Relaxed structures: MoSiC2

In MoSiC2, every Si atom was replaced by Ge or Ta. Each began in the structure of MoSiC2, and the atoms and the lattice relaxed within its symmetry.

MoSiC2 (P3m1), relaxed in r2SCAN+SOC (our DFT code):
{"group": "P3m1", "cell": {"a": 3.105, "c": 10.995}, "sites": [["C", "1a", 0, 0, 0.2523], ["C", "1b", "1/3", "2/3", 0.7566], ["C", "1c", "2/3", "1/3", 0.0269], ["C", "1c", "2/3", "1/3", 0.481], ["Mo", "1b", "1/3", "2/3", 0.9341], ["Mo", "1c", "2/3", "1/3", 0.6745], ["Si", "1a", 0, 0, 0.4278], ["Si", "1c", "2/3", "1/3", 0.1987]]}

MoSiC2 (P3m1), relaxed in MS1 (VASP):
{"group": "P3m1", "cell": {"a": 3.101, "c": 11.047}, "sites": [["C", "1a", 0, 0, 0.2525], ["C", "1b", "1/3", "2/3", 0.7566], ["C", "1c", "2/3", "1/3", 0.0284], ["C", "1c", "2/3", "1/3", 0.4801], ["Mo", "1b", "1/3", "2/3", 0.9338], ["Mo", "1c", "2/3", "1/3", 0.6736], ["Si", "1a", 0, 0, 0.4278], ["Si", "1c", "2/3", "1/3", 0.1992]]}

MoSiC2 (P3m1), relaxed in HSE06 (our DFT code):
{"group": "P3m1", "cell": {"a": 3.089, "c": 10.957}, "sites": [["C", "1a", 0, 0, 0.2525], ["C", "1b", "1/3", "2/3", 0.7562], ["C", "1c", "2/3", "1/3", 0.0265], ["C", "1c", "2/3", "1/3", 0.482], ["Mo", "1b", "1/3", "2/3", 0.9328], ["Mo", "1c", "2/3", "1/3", 0.6747], ["Si", "1a", 0, 0, 0.4281], ["Si", "1c", "2/3", "1/3", 0.199]]}

MoGeC2 (P3m1), relaxed in r2SCAN (our DFT code):
{"group": "P3m1", "cell": {"a": 3.204, "c": 11.115}, "sites": [["C", "1a", 0, 0, 0.2512], ["C", "1b", "1/3", "2/3", 0.7548], ["C", "1c", "2/3", "1/3", 0.0139], ["C", "1c", "2/3", "1/3", 0.4934], ["Ge", "1a", 0, 0, 0.4328], ["Ge", "1c", "2/3", "1/3", 0.193], ["Mo", "1b", "1/3", "2/3", 0.9302], ["Mo", "1c", "2/3", "1/3", 0.6826]]}

MoGeC2 (P3m1), relaxed in PBEsol (our DFT code):
{"group": "P3m1", "cell": {"a": 3.186, "c": 11.108}, "sites": [["C", "1a", 0, 0, 0.2516], ["C", "1b", "1/3", "2/3", 0.7546], ["C", "1c", "2/3", "1/3", 0.0141], ["C", "1c", "2/3", "1/3", 0.4944], ["Ge", "1a", 0, 0, 0.4328], ["Ge", "1c", "2/3", "1/3", 0.1929], ["Mo", "1b", "1/3", "2/3", 0.9295], ["Mo", "1c", "2/3", "1/3", 0.6821]]}

MoGeC2 (P3m1), relaxed in LDA (VASP):
{"group": "P3m1", "cell": {"a": 3.184, "c": 11.059}, "sites": [["C", "1a", 0, 0, 0.2517], ["C", "1b", "1/3", "2/3", 0.754], ["C", "1c", "2/3", "1/3", 0.0125], ["C", "1c", "2/3", "1/3", 0.496], ["Ge", "1a", 0, 0, 0.4334], ["Ge", "1c", "2/3", "1/3", 0.1923], ["Mo", "1b", "1/3", "2/3", 0.929], ["Mo", "1c", "2/3", "1/3", 0.6832]]}

MoGeC2 (P3m1), relaxed in r2SCAN+SOC (our DFT code):
{"group": "P3m1", "cell": {"a": 3.203, "c": 11.12}, "sites": [["C", "1a", 0, 0, 0.2513], ["C", "1b", "1/3", "2/3", 0.7547], ["C", "1c", "2/3", "1/3", 0.0141], ["C", "1c", "2/3", "1/3", 0.4934], ["Ge", "1a", 0, 0, 0.4327], ["Ge", "1c", "2/3", "1/3", 0.1931], ["Mo", "1b", "1/3", "2/3", 0.9301], ["Mo", "1c", "2/3", "1/3", 0.6825]]}

MoGeC2 (P3m1), relaxed in MS1 (VASP):
{"group": "P3m1", "cell": {"a": 3.19, "c": 11.17}, "sites": [["C", "1a", 0, 0, 0.2516], ["C", "1b", "1/3", "2/3", 0.7552], ["C", "1c", "2/3", "1/3", 0.0164], ["C", "1c", "2/3", "1/3", 0.4921], ["Ge", "1a", 0, 0, 0.4321], ["Ge", "1c", "2/3", "1/3", 0.1935], ["Mo", "1b", "1/3", "2/3", 0.9301], ["Mo", "1c", "2/3", "1/3", 0.681]]}

MoGeC2 (P3m1), relaxed in HSE06 (our DFT code):
{"group": "P3m1", "cell": {"a": 3.19, "c": 11.063}, "sites": [["C", "1a", 0, 0, 0.2515], ["C", "1b", "1/3", "2/3", 0.7542], ["C", "1c", "2/3", "1/3", 0.0135], ["C", "1c", "2/3", "1/3", 0.4944], ["Ge", "1a", 0, 0, 0.4334], ["Ge", "1c", "2/3", "1/3", 0.1933], ["Mo", "1b", "1/3", "2/3", 0.9282], ["Mo", "1c", "2/3", "1/3", 0.6835]]}

MoTaC2 (P3m1), unstable to distortion according to a learned potential, relaxed in r2SCAN (our DFT code):
{"group": "P3m1", "cell": {"a": 3.595, "c": 8.978}, "sites": [["C", "1a", 0, 0, 0.2412], ["C", "1b", "1/3", "2/3", 0.7136], ["C", "1c", "2/3", "1/3", 0.4713], ["C", "1c", "2/3", "1/3", 0.9726], ["Mo", "1b", "1/3", "2/3", 0.9419], ["Mo", "1c", "2/3", "1/3", 0.7256], ["Ta", "1a", 0, 0, 0.4712], ["Ta", "1c", "2/3", "1/3", 0.2147]]}

MoTaC2 (P3m1), unstable to distortion according to a learned potential, relaxed in PBEsol (our DFT code):
{"group": "P3m1", "cell": {"a": 3.587, "c": 8.843}, "sites": [["C", "1a", 0, 0, 0.2388], ["C", "1b", "1/3", "2/3", 0.7111], ["C", "1c", "2/3", "1/3", 0.4721], ["C", "1c", "2/3", "1/3", 0.9721], ["Mo", "1b", "1/3", "2/3", 0.9433], ["Mo", "1c", "2/3", "1/3", 0.7243], ["Ta", "1a", 0, 0, 0.473], ["Ta", "1c", "2/3", "1/3", 0.2173]]}

MoTaC2 (P3m1), unstable to distortion according to a learned potential, relaxed in LDA (VASP):
{"group": "P3m1", "cell": {"a": 3.574, "c": 8.795}, "sites": [["C", "1a", 0, 0, 0.2384], ["C", "1b", "1/3", "2/3", 0.7109], ["C", "1c", "2/3", "1/3", 0.4722], ["C", "1c", "2/3", "1/3", 0.9718], ["Mo", "1b", "1/3", "2/3", 0.9436], ["Mo", "1c", "2/3", "1/3", 0.724], ["Ta", "1a", 0, 0, 0.4734], ["Ta", "1c", "2/3", "1/3", 0.2175]]}

MoTaC2 (P3m1), unstable to distortion according to a learned potential, relaxed in r2SCAN+SOC (our DFT code):
{"group": "P3m1", "cell": {"a": 3.593, "c": 8.982}, "sites": [["C", "1a", 0, 0, 0.2411], ["C", "1b", "1/3", "2/3", 0.7138], ["C", "1c", "2/3", "1/3", 0.4714], ["C", "1c", "2/3", "1/3", 0.9727], ["Mo", "1b", "1/3", "2/3", 0.9421], ["Mo", "1c", "2/3", "1/3", 0.7255], ["Ta", "1a", 0, 0, 0.4709], ["Ta", "1c", "2/3", "1/3", 0.2146]]}

MoTaC2 (P3m1), unstable to distortion according to a learned potential, relaxed in MS1 (VASP):
{"group": "P3m1", "cell": {"a": 3.599, "c": 8.933}, "sites": [["C", "1a", 0, 0, 0.2392], ["C", "1b", "1/3", "2/3", 0.7122], ["C", "1c", "2/3", "1/3", 0.4715], ["C", "1c", "2/3", "1/3", 0.9731], ["Mo", "1b", "1/3", "2/3", 0.9429], ["Mo", "1c", "2/3", "1/3", 0.7254], ["Ta", "1a", 0, 0, 0.4712], ["Ta", "1c", "2/3", "1/3", 0.2164]]}

MoTaC2 (P3m1), unstable to distortion according to a learned potential, relaxed in HSE06 (our DFT code):
{"group": "P3m1", "cell": {"a": 3.581, "c": 8.941}, "sites": [["C", "1a", 0, 0, 0.242], ["C", "1b", "1/3", "2/3", 0.7134], ["C", "1c", "2/3", "1/3", 0.4719], ["C", "1c", "2/3", "1/3", 0.9719], ["Mo", "1b", "1/3", "2/3", 0.9407], ["Mo", "1c", "2/3", "1/3", 0.7264], ["Ta", "1a", 0, 0, 0.4718], ["Ta", "1c", "2/3", "1/3", 0.2139]]}

MoGeC2 (P3m1), held on the lattice of MoSiC2, relaxed in r2SCAN (our DFT code):
{"group": "P3m1", "cell": {"a": 3.107, "c": 10.986}, "sites": [["C", "1a", 0, 0, 0.2523], ["C", "1b", "1/3", "2/3", 0.756], ["C", "1c", "2/3", "1/3", 0.0181], ["C", "1c", "2/3", "1/3", 0.4916], ["Ge", "1a", 0, 0, 0.4308], ["Ge", "1c", "2/3", "1/3", 0.1937], ["Mo", "1b", "1/3", "2/3", 0.9305], ["Mo", "1c", "2/3", "1/3", 0.679]]}

MoGeC2 (P3m1), held on the lattice of MoSiC2, relaxed in PBEsol (our DFT code):
{"group": "P3m1", "cell": {"a": 3.092, "c": 10.972}, "sites": [["C", "1a", 0, 0, 0.2527], ["C", "1b", "1/3", "2/3", 0.7557], ["C", "1c", "2/3", "1/3", 0.0181], ["C", "1c", "2/3", "1/3", 0.4927], ["Ge", "1a", 0, 0, 0.4308], ["Ge", "1c", "2/3", "1/3", 0.1934], ["Mo", "1b", "1/3", "2/3", 0.9299], ["Mo", "1c", "2/3", "1/3", 0.6786]]}

MoGeC2 (P3m1), held on the lattice of MoSiC2, relaxed in LDA (VASP):
{"group": "P3m1", "cell": {"a": 3.079, "c": 10.923}, "sites": [["C", "1a", 0, 0, 0.2529], ["C", "1b", "1/3", "2/3", 0.7555], ["C", "1c", "2/3", "1/3", 0.0168], ["C", "1c", "2/3", "1/3", 0.4942], ["Ge", "1a", 0, 0, 0.4311], ["Ge", "1c", "2/3", "1/3", 0.1927], ["Mo", "1b", "1/3", "2/3", 0.9295], ["Mo", "1c", "2/3", "1/3", 0.6793]]}

MoGeC2 (P3m1), held on the lattice of MoSiC2, relaxed in r2SCAN+SOC (our DFT code):
{"group": "P3m1", "cell": {"a": 3.105, "c": 10.995}, "sites": [["C", "1a", 0, 0, 0.2524], ["C", "1b", "1/3", "2/3", 0.7559], ["C", "1c", "2/3", "1/3", 0.0183], ["C", "1c", "2/3", "1/3", 0.4916], ["Ge", "1a", 0, 0, 0.4307], ["Ge", "1c", "2/3", "1/3", 0.1938], ["Mo", "1b", "1/3", "2/3", 0.9305], ["Mo", "1c", "2/3", "1/3", 0.6788]]}

MoGeC2 (P3m1), held on the lattice of MoSiC2, relaxed in MS1 (VASP):
{"group": "P3m1", "cell": {"a": 3.101, "c": 11.047}, "sites": [["C", "1a", 0, 0, 0.2527], ["C", "1b", "1/3", "2/3", 0.7561], ["C", "1c", "2/3", "1/3", 0.0199], ["C", "1c", "2/3", "1/3", 0.4909], ["Ge", "1a", 0, 0, 0.4306], ["Ge", "1c", "2/3", "1/3", 0.1935], ["Mo", "1b", "1/3", "2/3", 0.9303], ["Mo", "1c", "2/3", "1/3", 0.678]]}

MoGeC2 (P3m1), held on the lattice of MoSiC2, relaxed in HSE06 (our DFT code):
{"group": "P3m1", "cell": {"a": 3.089, "c": 10.956}, "sites": [["C", "1a", 0, 0, 0.2527], ["C", "1b", "1/3", "2/3", 0.7555], ["C", "1c", "2/3", "1/3", 0.0178], ["C", "1c", "2/3", "1/3", 0.4927], ["Ge", "1a", 0, 0, 0.4311], ["Ge", "1c", "2/3", "1/3", 0.1938], ["Mo", "1b", "1/3", "2/3", 0.9288], ["Mo", "1c", "2/3", "1/3", 0.6795]]}
